Relaxed structures: TaCu2Al

Films of TaCu2Al with (110) faces were cut to different thicknesses. Each has the bulk's composition, and bare surfaces. The in-plane lattice was held at the bulk's, and all atoms relaxed.

TaCu2Al (P4/mmm), relaxed in r2SCAN+SOC:
{"group": "P4/mmm", "cell": {"a": 2.866, "c": 6.69}, "sites": [["Al", "1a", 0, 0, 0], ["Cu", "2h", 0.5, 0.5, 0.2235], ["Ta", "1b", 0, 0, 0.5]]}

The (110) surface of TaCu2Al (P4/mmm), 4.0 Å film, relaxed in r2SCAN:
8
Lattice="6.6919 0 0 0 4.0536 0 0 0 15.0183" pbc="T T F"
Al 0 2.027 6.199
Ta 3.346 2.027 6.619
Cu 1.382 0 6.654
Cu 5.31 0 6.654
Ta 3.346 0 8.399
Cu 1.382 2.027 8.365
Cu 5.31 2.027 8.365
Al 0 0 8.819

The (110) surface of TaCu2Al (P4/mmm), 4.0 Å film, relaxed in PBEsol:
8
Lattice="6.6805 0 0 0 4.0367 0 0 0 15.0183" pbc="T T F"
Al 0 2.018 6.2
Ta 3.34 2.018 6.625
Cu 1.388 0 6.659
Cu 5.293 0 6.659
Ta 3.34 0 8.393
Cu 1.388 2.018 8.359
Cu 5.293 2.018 8.359
Al 0 0 8.818

The (110) surface of TaCu2Al (P4/mmm), 4.0 Å film, relaxed in r2SCAN+SOC:
8
Lattice="6.6901 0 0 0 4.0532 0 0 0 15.0183" pbc="T T F"
Al 0 2.027 6.201
Ta 3.345 2.027 6.617
Cu 1.384 0 6.653
Cu 5.306 0 6.653
Ta 3.345 0 8.401
Cu 1.384 2.027 8.366
Cu 5.306 2.027 8.366
Al 0 0 8.817

The (110) surface of TaCu2Al (P4/mmm), 6.1 Å film, relaxed in r2SCAN:
12
Lattice="6.6919 0 0 0 4.0536 0 0 0 17.0367" pbc="T T F"
Al 0 2.027 6.324
Cu 1.5 0 6.549
Cu 5.192 0 6.549
Ta 3.346 2.027 6.665
Al 0 0 8.518
Ta 3.346 0 8.518
Cu 1.425 2.027 8.518
Cu 5.267 2.027 8.518
Ta 3.346 2.027 10.371
Cu 1.5 0 10.488
Cu 5.192 0 10.488
Al 0 2.027 10.712

The (110) surface of TaCu2Al (P4/mmm), 6.1 Å film, relaxed in PBEsol:
12
Lattice="6.6805 0 0 0 4.0367 0 0 0 17.0367" pbc="T T F"
Al 0 2.018 6.32
Cu 1.508 0 6.556
Cu 5.173 0 6.556
Ta 3.34 2.018 6.677
Al 0 0 8.518
Ta 3.34 0 8.518
Cu 1.421 2.018 8.518
Cu 5.259 2.018 8.518
Ta 3.34 2.018 10.36
Cu 1.508 0 10.481
Cu 5.173 0 10.481
Al 0 2.018 10.717

The (110) surface of TaCu2Al (P4/mmm), 6.1 Å film, relaxed in r2SCAN+SOC:
12
Lattice="6.6901 0 0 0 4.0532 0 0 0 17.0367" pbc="T T F"
Al 0 2.027 6.326
Cu 1.501 0 6.55
Cu 5.189 0 6.55
Ta 3.345 2.027 6.661
Al 0 0 8.518
Ta 3.345 0 8.518
Cu 1.425 2.027 8.518
Cu 5.265 2.027 8.518
Ta 3.345 2.027 10.376
Cu 1.501 0 10.487
Cu 5.189 0 10.487
Al 0 2.027 10.711

The (110) surface of TaCu2Al (P4/mmm), 8.1 Å film, relaxed in r2SCAN:
16
Lattice="6.6919 0 0 0 4.0536 0 0 0 19.055" pbc="T T F"
Al 0 2.027 6.29
Cu 1.516 0 6.585
Cu 5.176 0 6.585
Ta 3.346 2.027 6.643
Al 0 0 8.536
Ta 3.346 0 8.54
Cu 1.436 2.027 8.453
Cu 5.256 2.027 8.453
Al 0 2.027 10.519
Ta 3.346 2.027 10.515
Cu 1.436 0 10.602
Cu 5.256 0 10.602
Ta 3.346 0 12.412
Cu 1.516 2.027 12.47
Cu 5.176 2.027 12.47
Al 0 0 12.765

The (110) surface of TaCu2Al (P4/mmm), 8.1 Å film, relaxed in PBEsol:
16
Lattice="6.6805 0 0 0 4.0367 0 0 0 19.055" pbc="T T F"
Al 0 2.018 6.283
Cu 1.526 0 6.595
Cu 5.155 0 6.595
Ta 3.34 2.018 6.665
Al 0 0 8.534
Cu 1.435 2.018 8.456
Cu 5.246 2.018 8.456
Ta 3.34 0 8.55
Al 0 2.018 10.521
Ta 3.34 2.018 10.505
Cu 1.435 0 10.599
Cu 5.246 0 10.599
Ta 3.34 0 12.39
Cu 1.526 2.018 12.46
Cu 5.155 2.018 12.46
Al 0 0 12.772

The (110) surface of TaCu2Al (P4/mmm), 8.1 Å film, relaxed in r2SCAN+SOC:
16
Lattice="6.6901 0 0 0 4.0532 0 0 0 19.055" pbc="T T F"
Al 0 2.027 6.291
Cu 1.516 0 6.585
Cu 5.174 0 6.585
Ta 3.345 2.027 6.635
Al 0 0 8.536
Ta 3.345 0 8.538
Cu 1.439 2.027 8.454
Cu 5.251 2.027 8.454
Al 0 2.027 10.519
Ta 3.345 2.027 10.517
Cu 1.439 0 10.601
Cu 5.251 0 10.601
Ta 3.345 0 12.42
Cu 1.516 2.027 12.47
Cu 5.174 2.027 12.47
Al 0 0 12.764

The (110) surface of TaCu2Al (P4/mmm), 10.1 Å film, relaxed in r2SCAN:
20
Lattice="6.6919 0 0 0 4.0536 0 0 0 21.0733" pbc="T T F"
Al 0 2.027 6.325
Cu 1.513 0 6.561
Cu 5.179 0 6.561
Ta 3.346 2.027 6.619
Al 0 0 8.509
Ta 3.346 0 8.518
Cu 1.461 2.027 8.512
Cu 5.231 2.027 8.512
Cu 1.489 0 10.537
Cu 5.203 0 10.537
Al 0 2.027 10.537
Ta 3.346 2.027 10.537
Al 0 0 12.564
Ta 3.346 0 12.555
Cu 1.461 2.027 12.561
Cu 5.231 2.027 12.561
Cu 1.513 0 14.513
Cu 5.179 0 14.513
Ta 3.346 2.027 14.454
Al 0 2.027 14.748

The (110) surface of TaCu2Al (P4/mmm), 10.1 Å film, relaxed in PBEsol:
20
Lattice="6.6805 0 0 0 4.0367 0 0 0 21.0733" pbc="T T F"
Al 0 2.018 6.322
Cu 1.522 0 6.575
Cu 5.158 0 6.575
Ta 3.34 2.018 6.637
Al 0 0 8.513
Ta 3.34 0 8.528
Cu 1.463 2.018 8.518
Cu 5.217 2.018 8.518
Cu 1.493 0 10.537
Cu 5.187 0 10.537
Al 0 2.018 10.537
Ta 3.34 2.018 10.537
Ta 3.34 0 12.545
Al 0 0 12.56
Cu 1.463 2.018 12.555
Cu 5.217 2.018 12.555
Ta 3.34 2.018 14.436
Cu 1.522 0 14.498
Cu 5.158 0 14.498
Al 0 2.018 14.752

The (110) surface of TaCu2Al (P4/mmm), 10.1 Å film, relaxed in r2SCAN+SOC:
20
Lattice="6.6901 0 0 0 4.0532 0 0 0 21.0733" pbc="T T F"
Al 0 2.027 6.327
Cu 1.513 0 6.56
Cu 5.177 0 6.56
Ta 3.345 2.027 6.613
Al 0 0 8.509
Ta 3.345 0 8.517
Cu 1.463 2.027 8.511
Cu 5.227 2.027 8.511
Cu 1.491 0 10.537
Cu 5.199 0 10.537
Al 0 2.027 10.537
Ta 3.345 2.027 10.537
Al 0 0 12.564
Ta 3.345 0 12.557
Cu 1.463 2.027 12.562
Cu 5.227 2.027 12.562
Cu 1.513 0 14.513
Cu 5.177 0 14.513
Ta 3.345 2.027 14.46
Al 0 2.027 14.747
